Crystal record: AgAuPdInSn4 (P2/m)

AgAuPdInSn4 was modelled from Au2CuInSn4 (P2/m; itself made from AuSn by substitution) by replacing Cu by Pd, then making a 1 + 1 superlattice of Au and Ag (001) planes (on the ordered crystal's own axes).

How was it computed?
r2SCAN: meta-GGA DFT (VASP), gave the structure
PBEsol: plane-wave DFT (GPAW), relaxed for itself
PET-MAD-S 1.6: machine-learned potential, relaxed for itself

Computing times, on virtual CPUs of a shared AMD EPYC server
Method | k-points | One run
r2SCAN (VASP) | 8×6×5 | not given
r2SCAN (GPAW) | 8×6×5 | 8.8 min on 8 CPUs
PBEsol (GPAW) | 8×6×5 | 2.7 min on 8 CPUs
rSCAN (GPAW) | 8×6×5 | 8.2 min on 8 CPUs
PET-MAD-S 1.6 | n/a | under 1 s on 1 CPU
One run is the wall time to compute the 8-atom cell from scratch, at fixed geometry with those k-points, plus any analysis of its bands, orbitals and charges, which differs between methods.

The density of states is a broadened average over interpolated bands, and can be 20% or more from the value at the Fermi level itself. The k-mesh alone can make changes of about 3% in the density of states, so its trend here is hardly resolved.

What does the calculation predict?
Property | r2SCAN | PBEsol | PET-MAD-S 1.6
Formation energy (eV/atom) | −0.130 | −0.196 | −0.134
Volume per atom (Å³) | 23.87 | 23.17 | 23.73
Bulk modulus (GPa) | n/a | n/a | 62
Density of states within 0.4 eV of E_F (states/eV per atom) | 0.38 | 0.40 | n/a

It has no band gap in r2SCAN. Local-orbital optB88-vdW in the program CP2K disagrees on the volume per atom, giving 25.65 Å³.

What is known of its stability?
At 0 K, PET-MAD-S 1.6 finds no imaginary vibration in a supercell of 32 atoms.

Where are the atoms?
The crystal is monoclinic (P2/m). Its primitive cell in fractional coordinates:
a, b, c = 4.4, 5.628, 7.713 Å; α, β, γ = 91.06°, 90°, 90°
Pd 0 0.5 0
In 0.5 0 0.5
Sn 0.5 0.2847 0.8481
Sn 0.5 0.7153 0.1519
Sn 0 0.3014 0.315
Sn 0 0.6986 0.685
Ag 0 0 0
Au 0.5 0.5 0.5